Relaxed structures: TiAl

The outermost plane of Al on both faces of a (110) film of TiAl was replaced by Si, Co or Ge. The film has 10 atoms in its cell. They relaxed, at the in-plane lattice that an earlier step gave it.

A (110) film of TiAl, about 10 Å thick ({100} on the underlying cubic axes), relaxed in PBE (Quantum ESPRESSO):
10
Lattice="4.0761 0 0 0 3.9882 0 0 0 20.9763" pbc="T T F"
Al 0 1.994 6.533
Ti 2.038 0 6.562
Al 0 0 8.46
Ti 2.038 1.994 8.524
Ti 2.038 0 10.488
Al 0 1.994 10.488
Al 0 0 12.516
Ti 2.038 1.994 12.452
Ti 2.038 0 14.414
Al 0 1.994 14.443

A (110) film of TiAl, about 10 Å thick ({100} on the underlying cubic axes), with Si for the outermost Al, spin-polarized, relaxed in PBE (Quantum ESPRESSO):
10
Lattice="4.0761 0 0 0 3.9882 0 0 0 20.9099" pbc="T T F"
Ti 2.038 0 6.484
Si 0 1.994 6.616
Al 0 0 8.438
Ti 2.038 1.994 8.442
Ti 2.038 0 10.455
Al 0 1.994 10.455
Al 0 0 12.472
Ti 2.038 1.994 12.468
Si 0 1.994 14.294
Ti 2.038 0 14.426

A (110) film of TiAl, about 10 Å thick ({100} on the underlying cubic axes), with Co for the outermost Al, spin-polarized, relaxed in PBE (Quantum ESPRESSO):
10
Lattice="4.0761 0 0 0 3.9882 0 0 0 20.9099" pbc="T T F"
Ti 2.038 0 6.519
Co 0 1.994 6.949
Al 0 0 8.428
Ti 2.038 1.994 8.413
Ti 2.038 0 10.455
Al 0 1.994 10.455
Al 0 0 12.482
Ti 2.038 1.994 12.497
Co 0 1.994 13.961
Ti 2.038 0 14.391

A (110) film of TiAl, about 10 Å thick ({100} on the underlying cubic axes), with Ge for the outermost Al, relaxed in PBE (Quantum ESPRESSO):
10
Lattice="4.0761 0 0 0 3.9882 0 0 0 20.9099" pbc="T T F"
Ti 2.038 0 6.481
Ge 0 1.994 6.5
Al 0 0 8.455
Ti 2.038 1.994 8.453
Ti 2.038 0 10.455
Al 0 1.994 10.455
Al 0 0 12.455
Ti 2.038 1.994 12.457
Ti 2.038 0 14.429
Ge 0 1.994 14.41
